Relaxed structures: Y3AuAl3Ge2

Films of Y3AuAl3Ge2 with (10-10) faces were cut to different thicknesses. Each has the bulk's composition, and bare surfaces. Indices refer to the conventional cell of the ordered crystal (P-62m). The in-plane lattice was held at the bulk's, and all atoms relaxed.

Y3AuAl3Ge2 (P-62m), relaxed in PBEsol:
{"group": "P-62m", "cell": {"a": 6.984, "c": 4.219}, "sites": [["Al", "3g", 0, 0.2376, 0.5], ["Au", "1a", 0, 0, 0], ["Ge", "2d", "1/3", "2/3", 0.5], ["Y", "3f", 0, 0.5847, 0]]}

The (10-10) surface of Y3AuAl3Ge2 (P-62m), 6.0 Å film, relaxed in r2SCAN:
9
Lattice="7.0399 0 0 0 4.2523 0 0 0 18.0229" pbc="T T F"
Y 2.001 0 6.533
Ge 0.076 2.126 6.964
Al 4.378 2.126 7.552
Au 3.5 0 9.011
Y 6.438 0 9.011
Al 1.789 2.126 9.011
Al 4.378 2.126 10.47
Ge 0.076 2.126 11.059
Y 2.001 0 11.49

The (10-10) surface of Y3AuAl3Ge2 (P-62m), 6.0 Å film, relaxed in PBEsol:
9
Lattice="6.9838 0 0 0 4.2188 0 0 0 18.0229" pbc="T T F"
Y 1.988 0 6.558
Ge 0.07 2.109 6.968
Al 4.353 2.109 7.548
Au 3.473 0 9.011
Y 6.386 0 9.011
Al 1.765 2.109 9.011
Al 4.353 2.109 10.475
Ge 0.07 2.109 11.055
Y 1.988 0 11.465

The (10-10) surface of Y3AuAl3Ge2 (P-62m), 12.1 Å film, relaxed in r2SCAN:
18
Lattice="7.0399 0 0 0 4.2523 0 0 0 24.0706" pbc="T T F"
Y 2.103 0 6.558
Ge 0.136 2.126 6.973
Al 4.367 2.126 7.478
Y 6.424 0 8.93
Al 1.821 2.126 9.023
Au 3.504 0 9.095
Al 4.305 2.126 10.42
Ge 7.031 2.126 11.013
Y 1.987 0 11.585
Y 5.507 0 12.485
Ge 3.511 2.126 13.058
Al 0.785 2.126 13.651
Au 7.024 0 14.976
Al 5.341 2.126 15.048
Y 2.904 0 15.141
Al 0.847 2.126 16.593
Ge 3.655 2.126 17.098
Y 5.623 0 17.512

The (10-10) surface of Y3AuAl3Ge2 (P-62m), 12.1 Å film, relaxed in PBEsol:
18
Lattice="6.9838 0 0 0 4.2188 0 0 0 24.0706" pbc="T T F"
Y 2.072 0 6.601
Ge 0.118 2.109 6.998
Al 4.341 2.109 7.492
Y 6.382 0 8.968
Al 1.801 2.109 9.037
Au 3.482 0 9.102
Al 4.286 2.109 10.449
Ge 6.971 2.109 11.022
Y 1.976 0 11.58
Y 5.468 0 12.491
Ge 3.479 2.109 13.049
Al 0.794 2.109 13.621
Au 6.973 0 14.968
Al 5.293 2.109 15.033
Y 2.89 0 15.103
Al 0.849 2.109 16.579
Ge 3.61 2.109 17.073
Y 5.564 0 17.47

The (10-10) surface of Y3AuAl3Ge2 (P-62m), 18.1 Å film, relaxed in r2SCAN:
27
Lattice="7.0399 0 0 0 4.2523 0 0 0 30.1184" pbc="T T F"
Y 2.146 0 6.532
Ge 0.186 2.126 6.95
Al 4.421 2.126 7.468
Y 6.46 0 8.904
Al 1.86 2.126 9.005
Au 3.54 0 9.061
Al 4.358 2.126 10.393
Ge 7.028 2.126 11.012
Y 2.012 0 11.536
Y 5.507 0 12.513
Ge 3.463 2.126 13.044
Al 0.756 2.126 13.639
Y 2.842 0 15.059
Au 6.942 0 15.059
Al 5.299 2.126 15.059
Al 0.756 2.126 16.479
Ge 3.463 2.126 17.075
Y 5.507 0 17.606
Y 2.012 0 18.582
Ge 7.028 2.126 19.106
Al 4.358 2.126 19.725
Au 3.54 0 21.057
Al 1.86 2.126 21.113
Y 6.46 0 21.214
Al 4.421 2.126 22.65
Ge 0.186 2.126 23.168
Y 2.146 0 23.586

The (10-10) surface of Y3AuAl3Ge2 (P-62m), 18.1 Å film, relaxed in PBEsol:
27
Lattice="6.9838 0 0 0 4.2188 0 0 0 30.1184" pbc="T T F"
Y 2.111 0 6.605
Ge 0.16 2.109 7.001
Al 4.387 2.109 7.509
Y 6.413 0 8.966
Al 1.834 2.109 9.047
Au 3.515 0 9.102
Al 4.329 2.109 10.454
Ge 6.971 2.109 11.041
Y 1.995 0 11.562
Y 5.467 0 12.535
Ge 3.437 2.109 13.056
Al 0.765 2.109 13.633
Y 2.84 0 15.059
Au 6.908 0 15.059
Al 5.257 2.109 15.059
Al 0.765 2.109 16.486
Ge 3.437 2.109 17.062
Y 5.467 0 17.584
Y 1.995 0 18.556
Ge 6.971 2.109 19.077
Al 4.329 2.109 19.665
Au 3.515 0 21.017
Al 1.834 2.109 21.071
Y 6.413 0 21.152
Al 4.387 2.109 22.609
Ge 0.16 2.109 23.117
Y 2.111 0 23.514
